Relaxed structures: BaAu5

A uniaxial stress strained BaAu5 along [1-100]. Positive strain is tensile. The atoms and the rest of the lattice relaxed, so that the only stress is the imposed one.

BaAu5 (P6/mmm), +1.5% uniaxial strain along [1-100], relaxed in r2SCAN (VASP) (doubtful):
{"group": "Cmmm", "cell": {"a": 5.753, "b": 10.243, "c": 4.538}, "sites": [["Au", "2c", 0, 0.5, 0.5], ["Au", "4f", 0.25, 0.25, 0.5], ["Au", "4i", 0, 0.3338, 0], ["Ba", "2a", 0, 0, 0]]}

BaAu5 (P6/mmm), +1.5% uniaxial strain along [1-100], relaxed in PBEsol (VASP):
{"group": "Cmmm", "cell": {"a": 5.678, "b": 10.042, "c": 4.509}, "sites": [["Au", "2c", 0, 0.5, 0.5], ["Au", "4f", 0.25, 0.25, 0.5], ["Au", "4i", 0, 0.3336, 0], ["Ba", "2a", 0, 0, 0]]}

BaAu5 (P6/mmm), +3% uniaxial strain along [1-100], relaxed in r2SCAN (VASP) (doubtful):
{"group": "Cmmm", "cell": {"a": 5.731, "b": 10.395, "c": 4.508}, "sites": [["Au", "2c", 0, 0.5, 0.5], ["Au", "4f", 0.25, 0.25, 0.5], ["Au", "4i", 0, 0.3345, 0], ["Ba", "2a", 0, 0, 0]]}

BaAu5 (P6/mmm), +3% uniaxial strain along [1-100], relaxed in PBEsol (VASP):
{"group": "Cmmm", "cell": {"a": 5.657, "b": 10.191, "c": 4.483}, "sites": [["Au", "2c", 0, 0.5, 0.5], ["Au", "4f", 0.25, 0.25, 0.5], ["Au", "4i", 0, 0.334, 0], ["Ba", "2a", 0, 0, 0]]}

BaAu5 (P6/mmm), +4.5% uniaxial strain along [1-100], relaxed in r2SCAN (VASP) (doubtful):
{"group": "Cmmm", "cell": {"a": 5.72, "b": 10.546, "c": 4.476}, "sites": [["Au", "2c", 0, 0.5, 0.5], ["Au", "4f", 0.25, 0.25, 0.5], ["Au", "4i", 0, 0.3354, 0], ["Ba", "2a", 0, 0, 0]]}

BaAu5 (P6/mmm), +4.5% uniaxial strain along [1-100], relaxed in PBEsol (VASP):
{"group": "Cmmm", "cell": {"a": 5.642, "b": 10.339, "c": 4.455}, "sites": [["Au", "2c", 0, 0.5, 0.5], ["Au", "4f", 0.25, 0.25, 0.5], ["Au", "4i", 0, 0.3347, 0], ["Ba", "2a", 0, 0, 0]]}

BaAu5 (P6/mmm), +4.5% uniaxial strain along [1-100], other dimensions held, relaxed in r2SCAN (VASP) (doubtful):
{"group": "Cmmm", "cell": {"a": 5.827, "b": 10.546, "c": 4.543}, "sites": [["Au", "2c", 0, 0.5, 0.5], ["Au", "4f", 0.25, 0.25, 0.5], ["Au", "4i", 0, 0.3345, 0], ["Ba", "2a", 0, 0, 0]]}

BaAu5 (P6/mmm), +4.5% uniaxial strain along [1-100], other dimensions held, relaxed in PBEsol (VASP):
{"group": "Cmmm", "cell": {"a": 5.712, "b": 10.339, "c": 4.532}, "sites": [["Au", "2c", 0, 0.5, 0.5], ["Au", "4f", 0.25, 0.25, 0.5], ["Au", "4i", 0, 0.3338, 0], ["Ba", "2a", 0, 0, 0]]}
